Relaxed structures: AlBN2

In AlBN2, every Al atom was replaced by Sc or Ga. Each began in the structure of AlBN2, and the atoms and the lattice relaxed within its symmetry.

AlBN2 (Pmma), unstable to distortion according to a learned potential, relaxed in r2SCAN+rVV10 (VASP):
{"group": "Pmma", "cell": {"a": 6.767, "b": 2.743, "c": 4.988}, "sites": [["Al", "2e", 0.25, 0, 0.9069], ["B", "2f", 0.25, 0.5, 0.4082], ["N", "2e", 0.25, 0, 0.5484], ["N", "2f", 0.25, 0.5, 0.1212]]}

ScBN2 (Pmma), unstable to distortion according to a learned potential, relaxed in r2SCAN+rVV10 (VASP):
{"group": "Pmma", "cell": {"a": 4.853, "b": 2.842, "c": 5.808}, "sites": [["B", "2f", 0.25, 0.5, 0.1633], ["N", "2e", 0.25, 0, 0.2987], ["N", "2f", 0.25, 0.5, 0.9148], ["Sc", "2e", 0.25, 0, 0.6905]]}

GaBN2 (Pmma), unstable to distortion according to a learned potential, relaxed in rev-vdW-DF2 (VASP):
{"group": "Pmma", "cell": {"a": 6.736, "b": 2.778, "c": 5.078}, "sites": [["B", "2f", 0.25, 0.5, 0.4199], ["Ga", "2e", 0.25, 0, 0.9145], ["N", "2e", 0.25, 0, 0.5532], ["N", "2f", 0.25, 0.5, 0.1391]]}

ScBN2 (Pmma), held on the lattice of AlBN2, relaxed in r2SCAN+rVV10 (VASP):
{"group": "Pmma", "cell": {"a": 6.768, "b": 2.743, "c": 4.988}, "sites": [["B", "2f", 0.25, 0.5, 0.2117], ["N", "2e", 0.25, 0, 0.3254], ["N", "2f", 0.25, 0.5, 0.9411], ["Sc", "2e", 0.25, 0, 0.7046]]}

ScBN2 (Pmma), held on the lattice of AlBN2, relaxed in rev-vdW-DF2 (VASP):
{"group": "Pmma", "cell": {"a": 6.76, "b": 2.755, "c": 5.013}, "sites": [["B", "2f", 0.25, 0.5, 0.2066], ["N", "2e", 0.25, 0, 0.32], ["N", "2f", 0.25, 0.5, 0.9358], ["Sc", "2e", 0.25, 0, 0.6989]]}
